Relaxed structures: Zr3Ni3Sb4

In Zr3Ni3Sb4, one Ni atom in 12 was replaced by Co, Ir or Au. All runs used one cell of 40 atoms, in which the atoms and the lattice relaxed.

Zr3Ni3Sb4 (I-43d), relaxed in r2SCAN+rVV10:
{"group": "I-43d", "cell": {"a": 9.061}, "sites": [["Ni", "12a", 0, 0.25, 0.375], ["Sb", "16c", 0.0816, 0.4184, 0.5816], ["Zr", "12b", 0, 0.25, 0.875]]}

Co substituting for Ni in Zr3Ni3Sb4 (I-43d), 1 in 12, relaxed in r2SCAN:
{"group": "P-4", "cell": {"a": 9.093, "c": 9.097}, "sites": [["Co", "1d", 0.5, 0.5, 0.5], ["Ni", "1a", 0, 0, 0], ["Ni", "2g", 0, 0.5, 0.7497], ["Ni", "4h", 0.1255, 0.7497, 0.3749], ["Ni", "4h", 0.2489, 0.375, 0.1247], ["Sb", "4h", 0.0797, 0.3305, 0.5449], ["Sb", "4h", 0.0799, 0.1693, 0.2053], ["Sb", "4h", 0.1698, 0.5806, 0.9543], ["Sb", "4h", 0.3313, 0.5802, 0.2938], ["Zr", "1b", 0, 0, 0.5], ["Zr", "1c", 0.5, 0.5, 0], ["Zr", "2g", 0, 0.5, 0.2504], ["Zr", "4h", 0.1253, 0.2505, 0.8748], ["Zr", "4h", 0.2552, 0.6237, 0.6221]]}

Co substituting for Ni in Zr3Ni3Sb4 (I-43d), 1 in 12, relaxed in PBEsol:
{"group": "P-4", "cell": {"a": 9.014, "c": 9.017}, "sites": [["Co", "1d", 0.5, 0.5, 0.5], ["Ni", "1a", 0, 0, 0], ["Ni", "2g", 0, 0.5, 0.7498], ["Ni", "4h", 0.1255, 0.7497, 0.3749], ["Ni", "4h", 0.2491, 0.3748, 0.1247], ["Sb", "4h", 0.0816, 0.3323, 0.543], ["Sb", "4h", 0.0819, 0.1675, 0.2073], ["Sb", "4h", 0.1679, 0.5823, 0.9564], ["Sb", "4h", 0.333, 0.5819, 0.2921], ["Zr", "1b", 0, 0, 0.5], ["Zr", "1c", 0.5, 0.5, 0], ["Zr", "2g", 0, 0.5, 0.2502], ["Zr", "4h", 0.1253, 0.2504, 0.8748], ["Zr", "4h", 0.2548, 0.6236, 0.6224]]}

Co substituting for Ni in Zr3Ni3Sb4 (I-43d), 1 in 12, relaxed in r2SCAN+rVV10:
{"group": "P-4", "cell": {"a": 9.06, "c": 9.067}, "sites": [["Co", "1d", 0.5, 0.5, 0.5], ["Ni", "1a", 0, 0, 0], ["Ni", "2g", 0, 0.5, 0.7497], ["Ni", "4h", 0.1255, 0.7496, 0.3749], ["Ni", "4h", 0.2488, 0.375, 0.1247], ["Sb", "4h", 0.0801, 0.3308, 0.5445], ["Sb", "4h", 0.0803, 0.169, 0.2058], ["Sb", "4h", 0.1694, 0.581, 0.9547], ["Sb", "4h", 0.3316, 0.5806, 0.2934], ["Zr", "1b", 0, 0, 0.5], ["Zr", "1c", 0.5, 0.5, 0], ["Zr", "2g", 0, 0.5, 0.2503], ["Zr", "4h", 0.1254, 0.2504, 0.8749], ["Zr", "4h", 0.2551, 0.6239, 0.6222]]}

Ir substituting for Ni in Zr3Ni3Sb4 (I-43d), 1 in 12, relaxed in r2SCAN:
{"group": "P-4", "cell": {"a": 9.116, "c": 9.152}, "sites": [["Ir", "1d", 0.5, 0.5, 0.5], ["Ni", "1a", 0, 0, 0], ["Ni", "2g", 0, 0.5, 0.7479], ["Ni", "4h", 0.1249, 0.7509, 0.3754], ["Ni", "4h", 0.2469, 0.3738, 0.1224], ["Sb", "4h", 0.0782, 0.1694, 0.2042], ["Sb", "4h", 0.08, 0.3305, 0.5439], ["Sb", "4h", 0.1693, 0.5807, 0.953], ["Sb", "4h", 0.3259, 0.5832, 0.2843], ["Zr", "1b", 0, 0, 0.5], ["Zr", "1c", 0.5, 0.5, 0], ["Zr", "2g", 0, 0.5, 0.2491], ["Zr", "4h", 0.1233, 0.251, 0.8749], ["Zr", "4h", 0.2521, 0.6305, 0.6241]]}

Ir substituting for Ni in Zr3Ni3Sb4 (I-43d), 1 in 12, relaxed in PBEsol:
{"group": "P-4", "cell": {"a": 9.035, "c": 9.074}, "sites": [["Ir", "1d", 0.5, 0.5, 0.5], ["Ni", "1a", 0, 0, 0], ["Ni", "2g", 0, 0.5, 0.7484], ["Ni", "4h", 0.1249, 0.7507, 0.3756], ["Ni", "4h", 0.2472, 0.3737, 0.1224], ["Sb", "4h", 0.0802, 0.1677, 0.2064], ["Sb", "4h", 0.0821, 0.3325, 0.5422], ["Sb", "4h", 0.1674, 0.5825, 0.9552], ["Sb", "4h", 0.328, 0.5851, 0.2825], ["Zr", "1b", 0, 0, 0.5], ["Zr", "1c", 0.5, 0.5, 0], ["Zr", "2g", 0, 0.5, 0.249], ["Zr", "4h", 0.1229, 0.2506, 0.8751], ["Zr", "4h", 0.2515, 0.6294, 0.6249]]}

Ir substituting for Ni in Zr3Ni3Sb4 (I-43d), 1 in 12, relaxed in r2SCAN+rVV10:
{"group": "P-4", "cell": {"a": 9.083, "c": 9.121}, "sites": [["Ir", "1d", 0.5, 0.5, 0.5], ["Ni", "1a", 0, 0, 0], ["Ni", "2g", 0, 0.5, 0.7479], ["Ni", "4h", 0.1249, 0.7509, 0.3754], ["Ni", "4h", 0.2469, 0.3739, 0.1224], ["Sb", "4h", 0.0786, 0.169, 0.2046], ["Sb", "4h", 0.0804, 0.331, 0.5436], ["Sb", "4h", 0.1689, 0.5811, 0.9533], ["Sb", "4h", 0.3264, 0.5835, 0.2841], ["Zr", "1b", 0, 0, 0.5], ["Zr", "1c", 0.5, 0.5, 0], ["Zr", "2g", 0, 0.5, 0.2491], ["Zr", "4h", 0.1234, 0.2509, 0.8749], ["Zr", "4h", 0.2519, 0.631, 0.6242]]}

Au substituting for Ni in Zr3Ni3Sb4 (I-43d), 1 in 12, relaxed in r2SCAN:
{"group": "P-4", "cell": {"a": 9.133, "c": 9.157}, "sites": [["Au", "1d", 0.5, 0.5, 0.5], ["Ni", "1a", 0, 0, 0], ["Ni", "2g", 0, 0.5, 0.7479], ["Ni", "4h", 0.1235, 0.7519, 0.3758], ["Ni", "4h", 0.2488, 0.3734, 0.1225], ["Sb", "4h", 0.0798, 0.1691, 0.205], ["Sb", "4h", 0.0831, 0.3317, 0.5422], ["Sb", "4h", 0.168, 0.5809, 0.9552], ["Sb", "4h", 0.3229, 0.5864, 0.2809], ["Zr", "1b", 0, 0, 0.5], ["Zr", "1c", 0.5, 0.5, 0], ["Zr", "2g", 0, 0.5, 0.2478], ["Zr", "4h", 0.1211, 0.2501, 0.8754], ["Zr", "4h", 0.2413, 0.6338, 0.6287]]}

Au substituting for Ni in Zr3Ni3Sb4 (I-43d), 1 in 12, relaxed in PBEsol:
{"group": "P-4", "cell": {"a": 9.052, "c": 9.08}, "sites": [["Au", "1d", 0.5, 0.5, 0.5], ["Ni", "1a", 0, 0, 0], ["Ni", "2g", 0, 0.5, 0.7485], ["Ni", "4h", 0.1237, 0.7517, 0.3759], ["Ni", "4h", 0.2488, 0.3736, 0.1228], ["Sb", "4h", 0.0813, 0.1675, 0.2069], ["Sb", "4h", 0.0846, 0.3335, 0.5407], ["Sb", "4h", 0.1664, 0.5826, 0.957], ["Sb", "4h", 0.3254, 0.5884, 0.2794], ["Zr", "1b", 0, 0, 0.5], ["Zr", "1c", 0.5, 0.5, 0], ["Zr", "2g", 0, 0.5, 0.2486], ["Zr", "4h", 0.121, 0.2498, 0.8758], ["Zr", "4h", 0.2416, 0.6324, 0.629]]}

Au substituting for Ni in Zr3Ni3Sb4 (I-43d), 1 in 12, relaxed in r2SCAN+rVV10:
{"group": "P-4", "cell": {"a": 9.1, "c": 9.125}, "sites": [["Au", "1d", 0.5, 0.5, 0.5], ["Ni", "1a", 0, 0, 0], ["Ni", "2g", 0, 0.5, 0.7481], ["Ni", "4h", 0.1235, 0.7518, 0.3758], ["Ni", "4h", 0.2488, 0.3734, 0.1226], ["Sb", "4h", 0.0801, 0.1687, 0.2054], ["Sb", "4h", 0.0835, 0.3321, 0.5419], ["Sb", "4h", 0.1676, 0.5813, 0.9557], ["Sb", "4h", 0.3234, 0.5868, 0.2806], ["Zr", "1b", 0, 0, 0.5], ["Zr", "1c", 0.5, 0.5, 0], ["Zr", "2g", 0, 0.5, 0.248], ["Zr", "4h", 0.1211, 0.2501, 0.8755], ["Zr", "4h", 0.2415, 0.6333, 0.6287]]}
